Computed properties of Ni6PbSb (P4/mmm)

The starting structure is that of Ni3Pb (Pm-3m), with half of the Pb replaced by Sb in one ordered arrangement.

Quantum ESPRESSO relaxed the cell in PBE, with GBRV 1.5 ultrasoft PBE pseudopotentials, cutoffs of 45 Ry for the orbitals and 360 Ry for the density, and Gaussian smearing of 0.1 eV. A copy was also relaxed with the machine-learned potential MACE-MPA-0.

Computing times, on virtual CPUs of a shared server
Method | k-points | One run
PBE (Quantum ESPRESSO) | 10×10×5 | 3.3 min on 8 CPUs
r2SCAN (VASP) | 10×10×5 | not given
MACE-MPA-0 | n/a | under 1 s on 1 CPU
One run is the wall time to compute the 8-atom cell from scratch, at fixed geometry with those k-points, plus any analysis of its bands, orbitals and charges, which differs between methods.

The density of states is a broadened average over interpolated bands, and can be 20% or more from the value at the Fermi level itself. The properties listed below are for a state with no moment on Ni.

The crystal is tetragonal (P4/mmm). Its primitive cell in extended XYZ format, in Å:
8
Lattice="3.7722 0 0 0 3.7722 0 0 0 7.5409" pbc="T T T"
Ni 1.886 1.886 0
Ni 0 1.886 1.821
Ni 1.886 0 1.821
Ni 1.886 1.886 3.77
Ni 0 1.886 5.72
Ni 1.886 0 5.72
Sb 0 0 0
Pb 0 0 3.77

At 0 K, MACE-MPA-0 finds no imaginary vibration in a supercell of 32 atoms.

Property | PBE | MACE-MPA-0
Formation energy (eV/atom) | 0.013 | −0.006
Volume per atom (Å³) | 13.41 | 13.31
Bulk modulus (GPa) | n/a | 153
Density of states at E_F (states/eV per atom) | 0.58 | n/a

It has no band gap in PBE, and the states at the Fermi level are mainly Ni d.